Relaxed structures: Co3Au3Sn2

In Co3Au3Sn2, every Au atom was replaced by Cu, Pd or Ag. Each began in the structure of Co3Au3Sn2, and the atoms and the lattice relaxed within its symmetry.

Co3Cu3Sn2 (R3m), spin-polarized, unstable to distortion according to a learned potential, relaxed in LDA (VASP):
{"group": "R3m", "cell": {"a": 3.926, "c": 24.967}, "sites": [["Co", "3a", 0, 0, 0.2269], ["Co", "3a", 0, 0, 0.3155], ["Co", "3a", 0, 0, 0.922], ["Cu", "3a", 0, 0, 0.1276], ["Cu", "3a", 0, 0, 0.6192], ["Cu", "3a", 0, 0, 0.7511], ["Sn", "3a", 0, 0, 0.0269], ["Sn", "3a", 0, 0, 0.5109]]}

Co3Ag3Sn2 (R3m), spin-polarized, unstable to distortion according to a learned potential, relaxed in LDA (VASP):
{"group": "R3m", "cell": {"a": 4.131, "c": 26.002}, "sites": [["Ag", "3a", 0, 0, 0.1288], ["Ag", "3a", 0, 0, 0.6223], ["Ag", "3a", 0, 0, 0.7408], ["Co", "3a", 0, 0, 0.2311], ["Co", "3a", 0, 0, 0.3207], ["Co", "3a", 0, 0, 0.9178], ["Sn", "3a", 0, 0, 0.0207], ["Sn", "3a", 0, 0, 0.5179]]}

Co3Cu3Sn2 (R3m), held on the lattice of Co3Au3Sn2, spin-polarized, relaxed in LDA (VASP):
{"group": "R3m", "cell": {"a": 4.094, "c": 26.862}, "sites": [["Co", "3a", 0, 0, 0.0734], ["Co", "3a", 0, 0, 0.6885], ["Co", "3a", 0, 0, 0.7713], ["Cu", "3a", 0, 0, 0.2497], ["Cu", "3a", 0, 0, 0.3855], ["Cu", "3a", 0, 0, 0.8718], ["Sn", "3a", 0, 0, 0.4861], ["Sn", "3a", 0, 0, 0.9737]]}
